Relaxed structures: Cu3PSe4

In Cu3PSe4, one P atom in 4 was replaced by Si or Sn. All runs used one cell of 32 atoms, in which the atoms and the lattice relaxed.

Si substituting for P in Cu3PSe4 (Pmn21), 1 in 4, relaxed in r2SCAN:
32
Lattice="0 6.673 6.3916 0 -6.6763 6.395 7.657 0.0016 -6.3933" pbc="T T T"
Se 3.822 0.985 -0.78
Se 5.683 -2.253 -0.744
P 3.831 -1.142 0.026
Cu 5.721 -4.507 0.097
Cu 5.713 2.176 0.066
Se 3.835 -1.176 2.307
Se 3.822 5.499 2.306
Se 0 -0.991 2.438
Se 5.79 -4.444 2.479
Se 1.867 2.231 2.477
Se 5.782 2.245 2.451
Cu 3.821 -5.645 3.224
Cu 3.836 1.03 3.222
P 0 1.144 3.23
Cu 1.899 -2.172 3.27
Cu 5.764 -2.17 3.271
Cu 1.893 4.505 3.27
Cu 5.758 4.502 3.268
Se 0 -5.483 5.517
Se 0 1.174 5.52
Se 1.974 -2.254 5.65
Se 3.835 0.984 5.614
Se 5.693 -2.233 5.652
Se 1.964 4.442 5.651
Cu 0 -1.054 6.413
P 3.826 -1.144 6.419
Cu 0 5.65 6.426
Cu 1.936 -4.508 6.49
Cu 1.944 2.175 6.459
Se 0 -0.994 8.811
Se 1.875 2.243 8.844
Si 0 1.151 9.611

Si substituting for P in Cu3PSe4 (Pmn21), 1 in 4, relaxed in PBEsol:
32
Lattice="0 6.6203 6.3435 0 -6.6248 6.3482 7.5978 0.0023 -6.3458" pbc="T T T"
Se 3.791 1.004 -0.786
Se 5.658 -2.248 -0.744
P 3.802 -1.128 0.025
Cu 5.675 -4.471 0.102
Cu 5.666 2.161 0.064
Se 3.806 -1.166 2.315
Se 3.792 5.456 2.313
Se 0 -1.008 2.409
Se 5.719 2.238 2.426
Se 5.726 -4.398 2.459
Se 1.872 2.225 2.456
Cu 3.793 -5.6 3.196
Cu 1.884 -2.154 3.248
Cu 3.805 1.022 3.194
P 0 1.131 3.207
Cu 1.876 4.469 3.248
Cu 5.714 4.468 3.245
Cu 5.722 -2.154 3.25
Se 0 -5.442 5.498
Se 0 1.161 5.504
Se 1.94 -2.25 5.602
Se 5.668 -2.226 5.606
Se 3.807 1.001 5.56
Se 1.93 4.397 5.604
Cu 1.922 -4.473 6.448
Cu 0 -1.052 6.355
P 3.796 -1.13 6.371
Cu 1.932 2.158 6.41
Cu 0 5.602 6.374
Se 0 -1.01 8.731
Se 1.879 2.236 8.771
Si 0 1.137 9.537

Si substituting for P in Cu3PSe4 (Pmn21), 1 in 4, relaxed in r2SCAN+rVV10:
32
Lattice="0 6.6382 6.3668 0 -6.6419 6.3707 7.6148 0.0018 -6.3688" pbc="T T T"
Se 3.8 0.985 -0.782
Se 5.656 -2.247 -0.742
P 3.81 -1.136 0.025
Cu 5.688 -4.486 0.103
Cu 5.679 2.164 0.067
Se 3.815 -1.17 2.3
Se 3.8 5.47 2.298
Se 0 -0.99 2.424
Se 5.745 2.238 2.439
Se 5.753 -4.416 2.47
Se 1.862 2.224 2.468
Cu 3.801 -5.615 3.211
Cu 3.814 1.025 3.209
P 0 1.138 3.218
Cu 1.888 -2.158 3.261
Cu 5.734 -2.157 3.263
Cu 1.881 4.483 3.261
Cu 5.726 4.482 3.259
Se 0 -5.454 5.498
Se 0 1.167 5.501
Se 1.959 -2.249 5.626
Se 5.667 -2.225 5.63
Se 3.815 0.983 5.587
Se 1.948 4.415 5.628
Cu 0 -1.053 6.384
P 3.805 -1.138 6.394
Cu 1.936 2.162 6.436
Cu 0 5.62 6.401
Cu 1.926 -4.487 6.472
Se 0 -0.993 8.77
Se 1.87 2.236 8.808
Si 0 1.145 9.572

Sn substituting for P in Cu3PSe4 (Pmn21), 1 in 4, relaxed in r2SCAN:
32
Lattice="0 6.73 6.4411 0 -6.725 6.4359 7.7207 -0.0025 -6.4385" pbc="T T T"
Se 5.698 -2.276 -0.768
Se 3.833 0.994 -0.795
P 3.861 -1.14 0.015
Cu 5.743 2.215 0.006
Cu 5.737 -4.513 0.143
Se 3.904 -1.154 2.306
Se 3.817 5.573 2.309
Se 5.657 2.369 2.388
Se 5.835 -4.519 2.534
Se 0 -1.021 2.514
Se 1.886 2.209 2.536
Cu 3.86 -5.693 3.252
Cu 5.786 -2.233 3.29
Cu 1.968 -2.142 3.283
Cu 3.861 1.035 3.254
P 0 1.138 3.273
Cu 1.935 4.495 3.293
Cu 5.752 4.585 3.286
Se 3.888 0.996 5.644
Se 0 1.18 5.58
Se 2.023 -2.274 5.67
Se 5.746 -2.217 5.679
Se 1.975 4.511 5.681
Se 0 -5.511 5.785
Cu 0 -1.09 6.397
Cu 1.978 2.217 6.445
P 3.86 -1.137 6.453
Cu 0 5.674 6.537
Cu 1.984 -4.51 6.582
Se 0 -1.228 8.785
Se 2.064 2.372 8.826
Sn 0 1.144 9.685

Sn substituting for P in Cu3PSe4 (Pmn21), 1 in 4, relaxed in PBEsol:
32
Lattice="0 6.6733 6.3909 0 -6.67 6.3874 7.6607 -0.0016 -6.3892" pbc="T T T"
Se 5.673 -2.27 -0.769
Se 3.799 1.014 -0.797
P 3.833 -1.125 0.016
Cu 5.696 2.197 0.001
Cu 5.691 -4.472 0.151
Se 3.877 -1.146 2.314
Se 3.784 5.526 2.316
Se 5.597 2.363 2.358
Se 5.767 -4.472 2.515
Se 0 -1.04 2.483
Se 1.894 2.2 2.516
Cu 3.822 -5.647 3.226
Cu 3.839 1.025 3.228
P 0 1.124 3.246
Cu 5.746 -2.215 3.269
Cu 1.953 -2.122 3.26
Cu 1.915 4.457 3.27
Cu 5.708 4.549 3.262
Se 1.987 -2.269 5.62
Se 5.72 -2.208 5.631
Se 3.862 1.016 5.592
Se 0 1.167 5.561
Se 1.941 4.464 5.633
Se 0 -5.469 5.765
Cu 0 -1.086 6.334
P 3.828 -1.123 6.405
Cu 1.964 2.199 6.39
Cu 1.969 -4.471 6.54
Cu 0 5.62 6.484
Se 0 -1.246 8.699
Se 2.064 2.364 8.747
Sn 0 1.127 9.608

Sn substituting for P in Cu3PSe4 (Pmn21), 1 in 4, relaxed in r2SCAN+rVV10:
32
Lattice="0 6.6923 6.415 0 -6.6882 6.4107 7.6768 -0.0021 -6.4129" pbc="T T T"
Se 5.67 -2.27 -0.768
Se 3.809 0.994 -0.796
P 3.84 -1.133 0.015
Cu 5.709 2.201 0.006
Cu 5.701 -4.488 0.151
Se 3.884 -1.148 2.298
Se 3.793 5.542 2.3
Se 5.621 2.361 2.374
Se 5.795 -4.49 2.525
Se 0 -1.02 2.499
Se 1.882 2.2 2.527
Cu 3.836 -5.664 3.241
Cu 3.841 1.027 3.243
Cu 5.754 -2.218 3.283
Cu 1.957 -2.127 3.274
P 0 1.132 3.26
Cu 1.923 4.472 3.285
Cu 5.72 4.564 3.276
Se 2.007 -2.268 5.645
Se 3.867 0.996 5.617
Se 0 1.172 5.561
Se 5.719 -2.207 5.655
Se 1.958 4.483 5.658
Se 0 -5.48 5.764
Cu 0 -1.089 6.364
P 3.837 -1.131 6.428
Cu 1.968 2.203 6.419
Cu 0 5.64 6.512
Cu 1.975 -4.485 6.563
Se 0 -1.227 8.742
Se 2.056 2.363 8.787
Sn 0 1.136 9.645
